Relaxed structures: YbH2O2Cl

The amount of Hf in YbH2O2Cl was varied, by putting it in place of one Yb atom in cells of 72, 48 and 24 atoms. In each cell the atoms and the lattice relaxed.

YbH2O2Cl (P21/m), relaxed in r2SCAN+rVV10:
{"group": "P2_1/m", "cell": {"a": 6.108, "b": 3.545, "c": 6.564, "beta": 106.1}, "sites": [["Cl", "2e", 0.273, 0.25, 0.0745], ["H", "2e", 0.1421, 0.75, 0.8119], ["H", "2e", 0.3774, 0.25, 0.7343], ["O", "2e", 0.0501, 0.75, 0.6654], ["O", "2e", 0.3944, 0.25, 0.5918], ["Yb", "2e", 0.214, 0.75, 0.3919]]}

Hf substituting for Yb in YbH2O2Cl (P21/m), 8.33% Hf, relaxed in r2SCAN:
72
Lattice="6.1833 7.0762 0.0084 1.7287 -7.0754 -6.3683 -4.4509 7.0737 -6.3747" pbc="T T T"
Cl -1.176 1.002 -12.152
H 2.299 4.44 -11.519
H 0.602 2.646 -11.022
H 0.659 6.171 -11.042
O 2.588 4.423 -10.595
O 2.668 8.163 -10.566
Yb 4.117 6.195 -10.235
O 0.293 -0.851 -10.115
Hf -1.999 2.653 -10.138
O 0.243 2.652 -10.123
O 0.323 6.188 -10.133
O -1.339 1.003 -8.964
O -1.329 4.309 -8.972
O 4.857 4.431 -8.981
Yb 1.049 -2.659 -8.897
Yb 1.103 4.434 -8.853
Yb 1.043 7.97 -8.877
Yb 1.1 0.877 -8.843
O 2.598 -0.907 -8.498
O 2.602 2.65 -8.516
O 2.603 6.23 -8.528
O 2.715 9.737 -8.54
H -1.714 0.941 -8.071
H 4.533 0.876 -8.079
H -1.699 4.372 -8.077
H 4.51 4.42 -8.077
H 2.884 -0.869 -7.574
H 2.894 2.665 -7.592
H -3.307 6.116 -7.608
H 2.891 6.247 -7.602
H 3.003 9.718 -7.614
Cl 0.164 -0.894 -6.854
Cl 6.305 2.651 -6.887
Cl 0.129 6.192 -6.889
Cl 0.231 9.728 -6.881
Cl 6.371 -0.875 -6.825
Cl 0.198 2.654 -6.826
Cl 3.29 0.84 -5.886
Cl 3.266 4.416 -5.902
Cl -2.882 4.468 -5.898
Cl 3.288 7.964 -5.901
Cl 3.28 -2.765 -5.776
H 0.585 0.874 -5.165
H 0.572 4.422 -5.16
H 0.666 -2.856 -5.129
H 6.844 1.097 -5.122
H 0.565 7.944 -5.148
H -1.062 2.655 -4.7
H 5.105 2.662 -4.653
H 5.121 6.173 -4.707
H -1.07 6.224 -4.643
O 0.941 -2.854 -4.199
O 0.865 0.865 -4.238
O 0.85 4.437 -4.232
O 0.852 7.958 -4.224
Yb 2.394 -0.881 -3.863
Yb 2.368 2.656 -3.862
Yb 2.39 6.182 -3.862
Yb 2.39 9.725 -3.871
O -1.415 2.651 -3.798
O 4.74 2.657 -3.757
O 4.793 6.155 -3.796
O 3.122 0.885 -2.598
O 3.128 4.423 -2.586
O 3.145 7.944 -2.617
Yb -0.673 0.874 -2.545
Yb 5.497 4.419 -2.499
O 0.87 -0.902 -2.161
O 0.847 2.647 -2.144
H 2.762 0.883 -1.701
H 2.762 4.422 -1.692
H 1.119 2.643 -1.216

Hf substituting for Yb in YbH2O2Cl (P21/m), 8.33% Hf, relaxed in PBEsol:
72
Lattice="6.1688 6.9974 0.0761 1.6551 -6.9969 -6.259 -4.5118 6.9961 -6.3344" pbc="T T T"
Cl -1.286 0.994 -12.03
H 2.225 4.392 -11.367
H 0.504 2.621 -10.927
H 0.573 6.112 -10.938
O 2.498 4.376 -10.423
O 2.572 8.065 -10.397
O 0.189 -0.845 -10.011
Hf -2.097 2.624 -10.018
O 0.131 2.625 -10.017
O 0.214 6.123 -10.021
Yb 4.018 6.125 -10.038
Yb 0.928 -2.628 -8.765
O -1.441 0.998 -8.821
O -1.434 4.256 -8.828
O 4.742 4.383 -8.758
Yb 0.922 7.885 -8.751
Yb 0.973 0.869 -8.72
Yb 0.978 4.387 -8.726
O 2.469 2.623 -8.365
O 2.472 6.162 -8.374
O 2.574 9.628 -8.382
O 2.467 -0.895 -8.344
H -1.84 0.934 -7.921
H -1.828 4.32 -7.925
H 4.393 0.869 -7.843
H 4.371 4.375 -7.846
H -3.444 6.026 -7.504
H 2.734 -0.839 -7.401
H 2.742 2.641 -7.42
H 2.743 6.182 -7.429
H 2.844 9.606 -7.436
Cl 0.07 -0.88 -6.719
Cl 0.109 2.626 -6.69
Cl 6.205 2.623 -6.67
Cl 0.039 6.123 -6.749
Cl 0.128 9.62 -6.742
Cl 6.271 -0.865 -6.618
Cl -2.924 4.419 -5.892
Cl 3.234 0.828 -5.809
Cl 3.21 4.367 -5.821
Cl 3.235 7.876 -5.822
Cl 3.231 -2.733 -5.694
H 0.661 -2.83 -5.089
H 0.58 0.864 -5.117
H 0.571 4.372 -5.112
H 0.569 7.858 -5.106
H 6.826 1.083 -5.013
H -1.069 2.624 -4.704
H -1.082 6.151 -4.657
H 5.08 2.628 -4.606
H 5.095 6.099 -4.641
O 0.849 0.853 -4.171
O 0.835 4.389 -4.165
O 0.838 7.871 -4.161
O 0.92 -2.816 -4.138
Yb 2.369 -0.872 -3.773
O -1.447 2.622 -3.795
Yb 2.345 2.626 -3.774
Yb 2.366 6.116 -3.769
Yb 2.369 9.619 -3.779
O 4.698 2.625 -3.7
O 4.739 6.089 -3.722
Yb -0.721 0.863 -2.518
O 3.083 0.876 -2.488
O 3.09 4.37 -2.477
O 3.102 7.86 -2.498
Yb 5.437 4.365 -2.417
O 0.813 -0.896 -2.116
O 0.792 2.617 -2.098
H 2.707 0.88 -1.582
H 2.71 4.363 -1.573
H 1.052 2.613 -1.15

Hf substituting for Yb in YbH2O2Cl (P21/m), 12.5% Hf, relaxed in r2SCAN:
48
Lattice="4.4776 0 6.3871 -6.1909 7.0582 -0.0261 -6.1909 -7.0582 -0.0261" pbc="T T T"
Cl -4.627 0.852 0.444
Cl -4.627 4.442 0.444
Cl -10.834 0.989 0.524
Cl -4.643 -2.753 0.55
H -7.252 -2.845 1.209
H -7.334 0.872 1.18
H -1.061 1.08 1.235
H -7.334 4.421 1.18
H -8.987 -0.869 1.649
H -2.867 -4.411 1.673
H -2.797 -0.896 1.676
H -2.789 2.647 1.697
O -6.975 -2.839 2.139
O -0.864 -2.642 2.134
O -7.055 0.877 2.107
O -0.784 1.075 2.165
Yb -5.517 -0.876 2.474
Yb 0.674 -0.888 2.501
Yb -5.527 2.647 2.48
Hf -5.468 -4.411 2.564
O -3.225 -4.411 2.572
O -9.33 -0.884 2.555
O -3.139 -0.881 2.582
O -3.164 2.647 2.589
O -4.797 -2.757 3.735
Yb -8.563 0.872 3.829
O -4.784 0.875 3.755
O 1.394 0.993 3.761
O -4.784 4.419 3.755
Yb -2.372 -2.637 3.855
Yb -2.414 0.888 3.852
Yb -2.414 4.406 3.852
O -7.044 -0.903 4.18
O -0.853 -0.862 4.206
O -7.064 2.647 4.188
O -0.739 2.647 4.187
H -5.164 -2.701 4.631
H -5.149 0.878 4.65
H 1.027 0.936 4.657
H -5.149 4.416 4.65
H -0.598 -4.411 5.142
H -6.765 -0.968 5.105
H -0.574 -0.796 5.132
H -0.449 2.647 5.111
Cl -3.224 2.647 5.847
Cl -3.299 -4.411 5.865
Cl -3.294 -0.908 5.87
Cl 2.897 -0.856 5.897

Hf substituting for Yb in YbH2O2Cl (P21/m), 12.5% Hf, relaxed in PBEsol:
48
Lattice="4.5264 0 6.338 -6.1725 6.9845 -0.0861 -6.1725 -6.9845 -0.0861" pbc="T T T"
Cl -4.593 0.84 0.346
Cl -4.593 4.398 0.346
Cl -10.774 0.98 0.379
Cl -4.602 -2.727 0.465
H -7.167 -2.82 1.082
H -7.253 0.861 1.057
H -7.253 4.378 1.057
H -0.995 1.074 1.168
H -8.908 -0.867 1.481
H -2.815 -4.365 1.564
H -2.736 -0.879 1.567
H -2.727 2.619 1.571
O -6.908 -2.804 2.032
O -6.984 0.866 2.002
O -0.812 -2.612 2.088
O -0.735 1.057 2.118
O -9.274 -0.877 2.395
Yb -5.456 -0.869 2.393
Yb -5.465 2.619 2.394
Hf -5.414 -4.365 2.477
O -3.186 -4.365 2.475
O -3.101 -0.869 2.481
Yb 0.716 -0.877 2.479
O -3.12 2.619 2.473
O -4.751 -2.733 3.671
Yb -8.517 0.861 3.686
O -4.736 0.869 3.687
O -4.736 4.37 3.687
Yb -2.345 -2.607 3.772
Yb -2.388 0.882 3.761
O 1.422 0.987 3.757
Yb -2.388 4.356 3.761
O -7.008 -0.895 4.057
O -0.836 -0.851 4.143
O -7.026 2.619 4.064
O -0.734 2.619 4.129
H -5.143 -2.674 4.574
H -5.117 0.877 4.592
H -5.117 4.361 4.592
H 1.029 0.928 4.661
H -6.747 -0.982 5.001
H -0.592 -4.365 5.098
H -0.575 -0.764 5.087
H -0.461 2.619 5.074
Cl -3.239 -4.365 5.795
Cl -3.236 -0.897 5.793
Cl -3.183 2.619 5.77
Cl 2.936 -0.849 5.879

Hf substituting for Yb in YbH2O2Cl (P21/m), 25% Hf, relaxed in r2SCAN:
24
Lattice="0 -7.0411 0 6.1977 3.5206 0.0515 -1.6884 3.5206 6.337" pbc="T T T"
Cl 1.559 -2.734 0.53
Cl 1.559 0.974 0.53
H 5.147 -2.392 1.274
H 5.147 0.632 1.274
H 3.322 2.64 1.661
H 3.402 -0.88 1.766
O 5.431 -2.429 2.201
O 5.431 0.669 2.201
Yb 0.677 -0.88 2.44
Hf 0.741 -4.401 2.593
O 3.007 -0.88 2.649
O 2.984 2.64 2.569
O 1.394 -2.757 3.764
O 1.394 0.996 3.764
Yb 3.81 0.871 3.905
Yb 3.81 4.41 3.905
O -0.856 -0.88 4.134
O -0.724 -4.401 4.201
H 1 -2.683 4.645
H 1 0.923 4.645
H -0.576 -0.88 5.06
H -0.428 2.64 5.122
Cl 2.987 -0.88 5.923
Cl 2.895 2.64 5.904

Hf substituting for Yb in YbH2O2Cl (P21/m), 25% Hf, relaxed in PBEsol:
24
Lattice="0 -6.9754 0 6.1695 3.4877 0.0944 -1.636 3.4877 6.228" pbc="T T T"
Cl 1.573 -2.712 0.497
Cl 1.573 0.968 0.497
H 5.165 -2.354 1.252
H 5.165 0.61 1.252
H 3.345 2.616 1.608
H 3.424 -0.872 1.701
O 5.441 0.67 2.196
O 5.441 4.561 2.196
Yb 0.701 -0.872 2.407
O 2.992 2.616 2.529
Hf 0.767 -4.36 2.564
O 3.019 -0.872 2.596
O 1.413 -2.727 3.745
O 1.413 0.984 3.745
Yb 3.807 0.86 3.866
Yb 3.807 4.371 3.866
O -0.715 -4.36 4.145
O -0.843 -0.872 4.07
H 0.999 -2.647 4.634
H 0.999 0.903 4.634
H -0.577 -0.872 5.016
H -0.438 2.616 5.086
Cl 3.014 -0.872 5.889
Cl 2.915 2.616 5.877

Hf substituting for Yb in YbH2O2Cl (P21/m), 25% Hf, relaxed in r2SCAN+rVV10:
24
Lattice="0 -7.0239 0 6.1385 3.5119 0.0226 -1.7013 3.5119 6.2781" pbc="T T T"
Cl 1.541 -2.728 0.493
Cl 1.541 0.972 0.493
H 5.057 -2.383 1.221
H 5.057 0.627 1.221
H 3.294 2.634 1.62
H 3.366 -0.878 1.72
O 5.356 -2.426 2.144
O 5.356 0.671 2.144
Yb 0.645 -0.878 2.386
O 2.949 2.634 2.527
Hf 0.72 -4.39 2.557
O 2.965 -0.878 2.601
O 1.368 -2.741 3.721
O 1.368 0.985 3.721
Yb 3.762 0.867 3.863
Yb 3.762 4.401 3.863
O -0.856 -0.878 4.1
O -0.729 -4.39 4.174
H 0.969 -2.662 4.601
H 0.969 0.906 4.601
H -0.558 -0.878 5.022
H -0.419 2.634 5.091
Cl 2.825 2.634 5.839
Cl 2.937 -0.878 5.885
